Relaxed structures: MgZn2O3

One point defect at a time was put into MgZn2O3: O vacancy (site 5 of 6); O vacancy (site 6 of 6); Zn-on-Mg antisite (site 1 of 2). The perfect cell has 36 atoms. Its lattice was held, and the atoms relaxed.

MgZn2O3 (P3m1), relaxed in PBEsol (Quantum ESPRESSO):
{"group": "P3m1", "cell": {"a": 3.251, "c": 15.497}, "sites": [["Mg", "1a", 0, 0, 0.5021], ["Mg", "1b", "1/3", "2/3", 0.6685], ["O", "1a", 0, 0, 0.0388], ["O", "1a", 0, 0, 0.3741], ["O", "1a", 0, 0, 0.7047], ["O", "1b", "1/3", "2/3", 0.206], ["O", "1b", "1/3", "2/3", 0.5409], ["O", "1b", "1/3", "2/3", 0.8716], ["Zn", "1a", 0, 0, 0.1669], ["Zn", "1a", 0, 0, 0.8323], ["Zn", "1b", "1/3", "2/3", 0.3339], ["Zn", "1b", "1/3", "2/3", 0.9997]]}

A neutral O vacancy (site 5 of 6) in MgZn2O3 (P3m1), 36-atom cell, relaxed in PBEsol (Quantum ESPRESSO):
{"group": "P31m", "cell": {"a": 5.63, "c": 15.497}, "sites": [["Mg", "1a", 0, 0, 0.5032], ["Mg", "2b", "1/3", "2/3", 0.4998], ["Mg", "3c", 0, 0.336, 0.6701], ["O", "1a", 0, 0, 0.3747], ["O", "1a", 0, 0, 0.7051], ["O", "2b", "1/3", "2/3", 0.0368], ["O", "2b", "1/3", "2/3", 0.3704], ["O", "2b", "1/3", "2/3", 0.7097], ["O", "3c", 0, 0.3238, 0.2012], ["O", "3c", 0, 0.3284, 0.8773], ["O", "3c", 0, 0.3355, 0.5414], ["Zn", "1a", 0, 0, 0.1463], ["Zn", "1a", 0, 0, 0.8323], ["Zn", "2b", "1/3", "2/3", 0.1656], ["Zn", "2b", "1/3", "2/3", 0.8387], ["Zn", "3c", 0, 0.3043, 0.0055], ["Zn", "3c", 0, 0.3286, 0.3299]]}

A neutral O vacancy (site 6 of 6) in MgZn2O3 (P3m1), 36-atom cell, relaxed in PBEsol (Quantum ESPRESSO):
{"group": "P31m", "cell": {"a": 5.63, "c": 15.497}, "sites": [["Mg", "1a", 0, 0, 0.6696], ["Mg", "2b", "1/3", "2/3", 0.6666], ["Mg", "3c", 0, 0.6705, 0.4985], ["O", "1a", 0, 0, 0.5413], ["O", "1a", 0, 0, 0.8714], ["O", "2b", "1/3", "2/3", 0.2037], ["O", "2b", "1/3", "2/3", 0.5376], ["O", "2b", "1/3", "2/3", 0.8766], ["O", "3c", 0, 0.6646, 0.7055], ["O", "3c", 0, 0.6719, 0.0442], ["O", "3c", 0, 0.676, 0.3693], ["Zn", "1a", 0, 0, 0.3139], ["Zn", "1a", 0, 0, 0.9989], ["Zn", "2b", "1/3", "2/3", 0.0062], ["Zn", "2b", "1/3", "2/3", 0.3321], ["Zn", "3c", 0, 0.663, 0.8338], ["Zn", "3c", 0, 0.6967, 0.1725]]}

A neutral Zn-on-Mg antisite (site 1 of 2) in MgZn2O3 (P3m1), 36-atom cell, relaxed in PBEsol (Quantum ESPRESSO):
{"group": "P31m", "cell": {"a": 5.63, "c": 15.497}, "sites": [["Mg", "2b", "1/3", "2/3", 0.5012], ["Mg", "3c", 0, 0.3319, 0.6688], ["O", "1a", 0, 0, 0.0386], ["O", "1a", 0, 0, 0.3737], ["O", "1a", 0, 0, 0.706], ["O", "2b", "1/3", "2/3", 0.0389], ["O", "2b", "1/3", "2/3", 0.3736], ["O", "2b", "1/3", "2/3", 0.7046], ["O", "3c", 0, 0.3331, 0.2058], ["O", "3c", 0, 0.3339, 0.8718], ["O", "3c", 0, 0.335, 0.541], ["Zn", "1a", 0, 0, 0.1666], ["Zn", "1a", 0, 0, 0.5027], ["Zn", "1a", 0, 0, 0.8333], ["Zn", "2b", "1/3", "2/3", 0.1669], ["Zn", "2b", "1/3", "2/3", 0.8322], ["Zn", "3c", 0, 0.3336, 0.3338], ["Zn", "3c", 0, 0.3337, 0.9998]]}
